Computed properties of Ti6TaNbSi8 (Cmmm)

This crystal was derived from Ti3VSi4 (Pmm2; itself made from TiSi by substitution) by replacing V by Ta, then replacing 50% of the Ta by Nb in an ordered pattern.

PBEsol: plane-wave DFT (GPAW), gave the structure
PET-OMAD-S: machine-learned potential, relaxed for itself

Computing times, on virtual CPUs of a shared server
Method | k-points | One run
PBEsol (GPAW) | 6×6×4 | 2.5 min on 8 CPUs
revTPSS (VASP) | 6×6×4 | not given
PET-OMAD-S | n/a | under 1 s on 1 CPU
One run is the wall time to compute the 16-atom cell from scratch, at fixed geometry with those k-points, plus any analysis of its bands, orbitals and charges, which differs between methods.

The density of states is a broadened average over interpolated bands, and can be 20% or more from the value at the Fermi level itself.

The crystal is orthorhombic (Cmmm). Its primitive cell in POSCAR format:
Ti6TaNbSi8
1.0
0 4.3217 -3.5643
0 4.3217 3.5643
7.5517 0 0
Si Ti Nb Ta
8 6 1 1
Direct
0.725 0.725 0.2492
0.2243 0.2243 0.2492
0.725 0.725 0.7508
0.2243 0.2243 0.7508
0.7246 0.2246 0.7547
0.2246 0.7246 0.7547
0.7246 0.2246 0.2453
0.2246 0.7246 0.2453
0.4746 0.9746 0.5
0.9746 0.4746 0.5
0.4746 0.9746 0
0.9746 0.4746 0
0.9746 0.9746 0
0.4746 0.4746 0
0.9746 0.9746 0.5
0.4746 0.4746 0.5

At 0 K, PET-OMAD-S finds it unstable, with imaginary vibration at the zone centre (down to 67i cm⁻¹).

Property | PBEsol | PET-OMAD-S
Formation energy (eV/atom) | −0.548 | −0.554
Volume per atom (Å³) | 14.54 | 14.55
Bulk modulus (GPa) | n/a | 141
Density of states within 0.4 eV of E_F (states/eV per atom) | 0.59 | n/a

It has no band gap in PBEsol, and the states at the Fermi level are mainly Ti d.